Trigonal Ba4Pt2CuAu from first principles

This crystal was modelled from Ba2PtCu (R3m) by making a 1 + 1 superlattice of Cu and Au (0001) planes.

Our DFT code relaxed the cell in r2SCAN, with our DFT code's soft PAW datasets, plane waves to 500 eV, Gaussian smearing of 0.1 eV. That geometry also served for rVV10 (our DFT code). A copy was also relaxed with PBEsol (VASP) and the machine-learned potential PET-OMat-S.

Computing times, on virtual CPUs of a shared AMD EPYC server
Method | k-points | One run
r2SCAN (our DFT code) | 10×10×10 | 2.1 min on 4 CPUs
r2SCAN (VASP) | 10×10×10 | not given
PBEsol (VASP) | 10×10×10 | not given
rVV10 (our DFT code) | 10×10×10 | 2.1 min on 2 CPUs
SCAN+rVV10 (VASP) | 10×10×10 | not given
r2SCAN+SOC (our DFT code) | 10×10×10 | 1.9 min on 16 CPUs
PET-OMat-S | n/a | under 1 s on 1 CPU
One run is the wall time to compute the 8-atom cell from scratch, at fixed geometry with those k-points, plus any analysis of its bands, orbitals and charges, which differs between methods.

The density of states is a broadened average over interpolated bands, and can be 20% or more from the value at the Fermi level itself.

data_Ba4Pt2CuAu
_symmetry_space_group_name_H-M 'R3m'
_symmetry_Int_Tables_number 160
_cell_length_a 4.643
_cell_length_b 4.643
_cell_length_c 50.108
_cell_angle_alpha 90
_cell_angle_beta 90
_cell_angle_gamma 120
loop_
_atom_site_label
_atom_site_fract_x
_atom_site_fract_y
_atom_site_fract_z
Au1 0 0 0.3738
Cu1 0 0 0.8739
Ba1 0 0 0.0003
Ba2 0 0 0.5018
Ba3 0 0 0.0803
Ba4 0 0 0.5792
Pt1 0 0 0.7067
Pt2 0 0 0.2071

At 0 K, PET-OMat-S finds a vibration that is very soft or unstable.

Formation energy (eV/atom): r2SCAN gives −0.583, PBEsol gives −0.489, PET-OMat-S gives −0.527
Volume per atom (Å³): r2SCAN gives 38.97, PBEsol gives 36.69, PET-OMat-S gives 39.50
Density of states within 0.4 eV of E_F (states/eV per atom): r2SCAN gives 0.67, PBEsol gives 0.72, rVV10 gives 0.73

It has no band gap in r2SCAN.